Crystal record: Ta5TiC5Si (Cm)

The starting structure is that of TaC (Fm-3m), with 1/6 of the C replaced by Si and 1/6 of the Ta replaced by Ti in one ordered arrangement.

Method
We optimised the atoms and lattice with plane-wave r2SCAN in our DFT code, keeping the symmetry. For comparison we relaxed it with PBEsol (our DFT code), the machine-learned potential PET-MAD-S 1.6 and the hybrid HSE06 (our DFT code).

Computing times, on virtual CPUs of a shared AMD EPYC server
Method | k-points | One run
r2SCAN (our DFT code) | 11×11×4 | 2 min on 2 CPUs
PBEsol (our DFT code) | 11×11×4 | 2.1 min on 1 CPU
OFR2 (VASP) | 11×11×4 | not given
r2SCAN+D3(BJ)-ATM+SOC (our DFT code) | 11×11×4 | 2.6 min on 4 CPUs
HSE06 (our DFT code) | 10×10×4 | 1.7 min on 8 CPUs
PET-MAD-S 1.6 | n/a | under 1 s on 1 CPU
PBEsol+DMFT (w2dynamics) | 12×12×12 | not given
One run is the wall time to compute the 12-atom cell from scratch, at fixed geometry with those k-points, plus any analysis of its bands, orbitals and charges, which differs between methods. DMFT's k-points and times are for primitive cells, which can have fewer atoms, and one run covers its bands and all the iterations of its loop.

The formation energy's elemental references include diamond-cubic C. HSE06 tends to make a metal's bands too wide and its moments too large, so a GGA is often nearer to measurement. The density of states is a broadened average over interpolated bands, and can be 20% or more from the value at the Fermi level itself.

Structure
The crystal is monoclinic (Cm). Its primitive cell in POSCAR format:
Ta5TiC5Si
1.0
5.2162 -1.5506 0.0409
5.2162 1.5506 0.0409
-3.7443 0 9.4905
C Si Ti Ta
5 1 1 5
Direct
0.3221 0.3221 0.3962
0.0017 0.0017 0.2514
0.6755 0.6755 0.1038
0.3537 0.3537 0.9675
0.6465 0.6465 0.5301
0.9999 0.9999 0.7495
0.6631 0.6631 0.315
0.0101 0.0101 0.0478
0.2928 0.2928 0.5863
0.9912 0.9912 0.4545
0.336 0.336 0.1867
0.7073 0.7073 0.9112

Properties
Method | Formation energy (eV/atom) | Bulk modulus (GPa) | Density of states within 0.4 eV of E_F (states/eV per atom) | Shear modulus (GPa)
r2SCAN | −0.630 | n/a | 0.32 | n/a
PBEsol | −0.576 | 183 | 0.33 | 112
PET-MAD-S 1.6 | −0.601 | 115 | n/a | 85
HSE06 | −0.633 | n/a | 0.26 | n/a

Stability
At 0 K, PET-MAD-S 1.6 finds no imaginary vibration in a supercell of 48 atoms.